Magnetic moments of Tb2Co7B3 (P6/mmm)

The starting structure is Materials Project mp-1191177.

VASP relaxed the atoms and the lattice in PBE, with PBE PAW potentials (B, Co, Tb_3), a 520 eV cutoff, Gaussian smearing of 0.1 eV and 6×6×2 k-points along the computed cell's own vectors. The spins are collinear and spin–orbit coupling is left out, so no moment has an orbital part. An atom's moment is the part within a sphere round it, so the atoms' moments needn't add up to the cell's. In a test, such moments on V to Ni lay typically 0.2 to 0.4 μB from measured ordered moments. In a test, a search of spin orders like the one below ended with antiparallel spins for three in four known antiferromagnets, and with parallel ones for seven in eight ferromagnets.

Computing times, on virtual CPUs of a shared server
Method | k-points | Work | Runs | Total CPU time
PBE (VASP) | 6×6×2 | 1 cell of 24 atoms, relaxed | 5 | 5.2 h
A total includes any relaxation, mostly from another method's geometry, and further runs for band edges, spin states, other properties or references, whose cells and meshes can differ.

The 4f electrons of Tb are frozen in the core, as in Tb³⁺, so no computed moment includes theirs. By Hund's rules the free ion has 9 μB, from spin and orbit together, and a crystal's field can lower that. The PBE formation energy is against the pure elements, each relaxed by the same method, and has no fitted corrections. In a test on known compounds, such values lay typically 0.05 eV per atom from measured enthalpies, and over 0.18 in one case of ten. It doesn't show whether the crystal is stable against other compounds.

The crystal is hexagonal (P6/mmm). Its 24-atom cell in JSON:
{"lattice_angstrom": [[5.0326, 0.0, 0.0], [-2.5163, 4.3584, 0.0], [0.0, 0.0, 12.7276]], "species": ["B", "B", "B", "B", "B", "B", "Co", "Co", "Co", "Co", "Co", "Co", "Co", "Co", "Co", "Co", "Co", "Co", "Co", "Co", "Tb", "Tb", "Tb", "Tb"], "fractional": [[0.6667, 0.3333, 0.5], [0.3333, 0.6667, 0.5], [0.6667, 0.3333, 0.7315], [0.3333, 0.6667, 0.7315], [0.3333, 0.6667, 0.2685], [0.6667, 0.3333, 0.2685], [0.6667, 0.3333, 0.0], [0.3333, 0.6667, 0.0], [0.5, 0.5, 0.845], [0.5, 0.0, 0.845], [0.0, 0.5, 0.845], [0.5, 0.5, 0.155], [0.5, 0.0, 0.155], [0.0, 0.5, 0.155], [0.5, 0.5, 0.6156], [0.5, 0.0, 0.6156], [0.0, 0.5, 0.6156], [0.5, 0.5, 0.3844], [0.5, 0.0, 0.3844], [0.0, 0.5, 0.3844], [0.0, 0.0, 0.0], [0.0, 0.0, 0.5], [0.0, 0.0, 0.7391], [0.0, 0.0, 0.2609]]}

Spin moments in μB, without the 4f electrons of Tb, in the same order of atoms:
PBE: −0.01 −0.01 −0.02 −0.02 −0.02 −0.02 1.64 1.64 0.71 0.71 0.71 0.71 0.71 0.71 0.13 0.13 0.13 0.13 0.13 0.13 −0.21 −0.02 −0.12 −0.12

Net spin moment of the 24-atom cell, without the 4f electrons of Tb: PBE gives 7.54 μB
Formation energy: PBE gives −0.395 eV/atom
Volume: PBE gives 11.63 Å³ per atom

In PBE the state given has parallel spins, and no gap or one of under 0.1 eV. Its spins started with sizes of 2.5 μB on Co. The crystal was first relaxed from a start with parallel spins, and two other patterns of signs were then tried at that geometry. The first state is the one given. The nearest other had no atom with a moment of 0.1 μB or more, with a net moment of 0.02 μB for this cell, and lay 38 meV per atom of Co above it. An order that wasn't tried may lie lower. The relaxation kept the symmetry of the atoms and their starting spins. Any distortions of under 0.02 Å were then averaged out.